Relaxed structures: HfTi3C2Se2

In HfTi3C2Se2, every Hf atom was replaced by Zr or Sn. Each began in the structure of HfTi3C2Se2, and the atoms and the lattice relaxed within its symmetry.

HfTi3C2Se2 (P3m1), relaxed in PBEsol (GPAW):
{"group": "P3m1", "cell": {"a": 3.279, "c": 11.757}, "sites": [["C", "1c", "2/3", "1/3", 0.4095], ["C", "1c", "2/3", "1/3", 0.8966], ["Hf", "1a", 0, 0, 0.0009], ["Se", "1a", 0, 0, 0.6532], ["Se", "1b", "1/3", "2/3", 0.1663], ["Ti", "1a", 0, 0, 0.3188], ["Ti", "1b", "1/3", "2/3", 0.5007], ["Ti", "1b", "1/3", "2/3", 0.8053]]}

HfTi3C2Se2 (P3m1), relaxed in MS-PBEl (VASP):
{"group": "P3m1", "cell": {"a": 3.312, "c": 11.834}, "sites": [["C", "1c", "2/3", "1/3", 0.4092], ["C", "1c", "2/3", "1/3", 0.898], ["Hf", "1a", 0, 0, 0.0001], ["Se", "1a", 0, 0, 0.6536], ["Se", "1b", "1/3", "2/3", 0.1651], ["Ti", "1a", 0, 0, 0.3186], ["Ti", "1b", "1/3", "2/3", 0.5006], ["Ti", "1b", "1/3", "2/3", 0.806]]}

ZrTi3C2Se2 (P3m1), relaxed in PBEsol (GPAW):
{"group": "P3m1", "cell": {"a": 3.283, "c": 11.799}, "sites": [["C", "1c", "2/3", "1/3", 0.4102], ["C", "1c", "2/3", "1/3", 0.8937], ["Se", "1a", 0, 0, 0.6527], ["Se", "1b", "1/3", "2/3", 0.1685], ["Ti", "1a", 0, 0, 0.3194], ["Ti", "1b", "1/3", "2/3", 0.501], ["Ti", "1b", "1/3", "2/3", 0.8043], ["Zr", "1a", 0, 0, 0.0012]]}

ZrTi3C2Se2 (P3m1), relaxed in MS-PBEl (VASP):
{"group": "P3m1", "cell": {"a": 3.323, "c": 11.896}, "sites": [["C", "1c", "2/3", "1/3", 0.4103], ["C", "1c", "2/3", "1/3", 0.8937], ["Se", "1a", 0, 0, 0.6529], ["Se", "1b", "1/3", "2/3", 0.1686], ["Ti", "1a", 0, 0, 0.3196], ["Ti", "1b", "1/3", "2/3", 0.5009], ["Ti", "1b", "1/3", "2/3", 0.8046], ["Zr", "1a", 0, 0, 0.0006]]}

SnTi3C2Se2 (P3m1), relaxed in PBEsol (GPAW):
{"group": "P3m1", "cell": {"a": 3.273, "c": 12.779}, "sites": [["C", "1c", "2/3", "1/3", 0.4218], ["C", "1c", "2/3", "1/3", 0.8651], ["Se", "1a", 0, 0, 0.6473], ["Se", "1b", "1/3", "2/3", 0.2002], ["Sn", "1a", 0, 0, 0.9875], ["Ti", "1a", 0, 0, 0.3329], ["Ti", "1b", "1/3", "2/3", 0.5062], ["Ti", "1b", "1/3", "2/3", 0.7902]]}

SnTi3C2Se2 (P3m1), relaxed in MS-PBEl (VASP):
{"group": "P3m1", "cell": {"a": 3.316, "c": 13.074}, "sites": [["C", "1c", "2/3", "1/3", 0.4252], ["C", "1c", "2/3", "1/3", 0.8558], ["Se", "1a", 0, 0, 0.6463], ["Se", "1b", "1/3", "2/3", 0.2078], ["Sn", "1a", 0, 0, 0.9824], ["Ti", "1a", 0, 0, 0.3366], ["Ti", "1b", "1/3", "2/3", 0.5083], ["Ti", "1b", "1/3", "2/3", 0.7887]]}
